Relaxed structures: Ga2Al3BN6

In Ga2Al3BN6, every Ga atom was replaced by Sc, Y or In. Each began in the structure of Ga2Al3BN6, and the atoms and the lattice relaxed within its symmetry.

Ga2Al3BN6 (P3m1), unstable to distortion according to a learned potential, relaxed in PBE:
{"group": "P3m1", "cell": {"a": 3.08, "c": 15.012}, "sites": [["Al", "1a", 0, 0, 0.1734], ["Al", "1c", "2/3", "1/3", 0.0043], ["Al", "1c", "2/3", "1/3", 0.3424], ["B", "1a", 0, 0, 0.5047], ["Ga", "1a", 0, 0, 0.8313], ["Ga", "1c", "2/3", "1/3", 0.653], ["N", "1a", 0, 0, 0.2995], ["N", "1a", 0, 0, 0.606], ["N", "1a", 0, 0, 0.9621], ["N", "1c", "2/3", "1/3", 0.1304], ["N", "1c", "2/3", "1/3", 0.4698], ["N", "1c", "2/3", "1/3", 0.7831]]}

Sc2Al3BN6 (P3m1), unstable to distortion according to a learned potential, relaxed in PBE:
{"group": "P3m1", "cell": {"a": 3.178, "c": 15.36}, "sites": [["Al", "1a", 0, 0, 0.1772], ["Al", "1c", "2/3", "1/3", 0.0148], ["Al", "1c", "2/3", "1/3", 0.3398], ["B", "1a", 0, 0, 0.4972], ["N", "1a", 0, 0, 0.301], ["N", "1a", 0, 0, 0.5927], ["N", "1a", 0, 0, 0.9751], ["N", "1c", "2/3", "1/3", 0.1385], ["N", "1c", "2/3", "1/3", 0.4645], ["N", "1c", "2/3", "1/3", 0.7807], ["Sc", "1a", 0, 0, 0.8359], ["Sc", "1c", "2/3", "1/3", 0.6427]]}

Y2Al3BN6 (P3m1), unstable to distortion according to a learned potential, relaxed in PBE:
{"group": "P3m1", "cell": {"a": 3.263, "c": 15.995}, "sites": [["Al", "1a", 0, 0, 0.1813], ["Al", "1c", "2/3", "1/3", 0.0274], ["Al", "1c", "2/3", "1/3", 0.3357], ["B", "1a", 0, 0, 0.4862], ["N", "1a", 0, 0, 0.2999], ["N", "1a", 0, 0, 0.5772], ["N", "1a", 0, 0, 0.9899], ["N", "1c", "2/3", "1/3", 0.1458], ["N", "1c", "2/3", "1/3", 0.4552], ["N", "1c", "2/3", "1/3", 0.78], ["Y", "1a", 0, 0, 0.8446], ["Y", "1c", "2/3", "1/3", 0.637]]}

In2Al3BN6 (P3m1), unstable to distortion according to a learned potential, relaxed in PBE:
{"group": "P3m1", "cell": {"a": 3.193, "c": 15.782}, "sites": [["Al", "1a", 0, 0, 0.1788], ["Al", "1c", "2/3", "1/3", 0.0197], ["Al", "1c", "2/3", "1/3", 0.3377], ["B", "1a", 0, 0, 0.4918], ["In", "1a", 0, 0, 0.8431], ["In", "1c", "2/3", "1/3", 0.6456], ["N", "1a", 0, 0, 0.298], ["N", "1a", 0, 0, 0.5859], ["N", "1a", 0, 0, 0.9815], ["N", "1c", "2/3", "1/3", 0.1391], ["N", "1c", "2/3", "1/3", 0.4579], ["N", "1c", "2/3", "1/3", 0.7808]]}

In2Al3BN6 (P3m1), held on the lattice of Ga2Al3BN6, relaxed in PBE:
{"group": "P3m1", "cell": {"a": 3.08, "c": 15.012}, "sites": [["Al", "1a", 0, 0, 0.1782], ["Al", "1c", "2/3", "1/3", 0.0202], ["Al", "1c", "2/3", "1/3", 0.336], ["B", "1a", 0, 0, 0.4879], ["In", "1a", 0, 0, 0.8454], ["In", "1c", "2/3", "1/3", 0.6461], ["N", "1a", 0, 0, 0.2984], ["N", "1a", 0, 0, 0.5847], ["N", "1a", 0, 0, 0.9837], ["N", "1c", "2/3", "1/3", 0.1406], ["N", "1c", "2/3", "1/3", 0.4574], ["N", "1c", "2/3", "1/3", 0.7814]]}
